Relaxed structures: CuInS2

Films of CuInS2 with (11-20) faces were cut to different thicknesses. Each has the bulk's composition, and bare surfaces. The in-plane lattice was held at the bulk's, and all atoms relaxed.

The (11-20) surface of CuInS2 (P3m1), 3.9 Å film, relaxed in PBE (GPAW):
8
Lattice="6.5123 0 0 0 6.8374 0 0 0 14.9738" pbc="T T F"
S 3.991 3.453 6.237
S 1.115 5.722 6.559
In 6.245 3.751 6.982
Cu 3.302 5.308 7.297
Cu 3.302 1.889 7.677
In 6.245 0.332 7.992
S 1.115 2.303 8.415
S 3.991 0.035 8.737

The (11-20) surface of CuInS2 (P3m1), 5.9 Å film, relaxed in PBE (GPAW):
12
Lattice="6.5123 0 0 0 6.8374 0 0 0 16.9475" pbc="T T F"
S 3.924 3.187 6.313
S 1.111 5.779 6.469
In 6.179 3.835 6.687
Cu 3.295 5.183 7.137
S 4.047 0.039 8.474
In 0.013 0.073 8.474
S 0.973 2.439 8.474
Cu 3.393 2.508 8.474
Cu 3.295 5.183 9.811
In 6.179 3.835 10.26
S 1.111 5.779 10.479
S 3.924 3.187 10.635

The (11-20) surface of CuInS2 (P3m1), 7.9 Å film, relaxed in PBE (GPAW):
16
Lattice="6.5123 0 0 0 6.8374 0 0 0 18.9213" pbc="T T F"
S 3.888 3.201 6.239
S 1.129 5.716 6.543
In 6.101 3.836 6.795
Cu 3.345 5.144 7.228
In 6.455 0.088 8.375
S 0.99 2.404 8.421
Cu 3.401 2.387 8.359
S 3.995 0.016 8.544
S 3.995 3.434 10.377
In 6.455 3.507 10.546
S 0.99 5.823 10.501
Cu 3.401 5.806 10.562
Cu 3.345 1.725 11.693
In 6.101 0.417 12.126
S 1.129 2.297 12.379
S 3.888 6.62 12.682
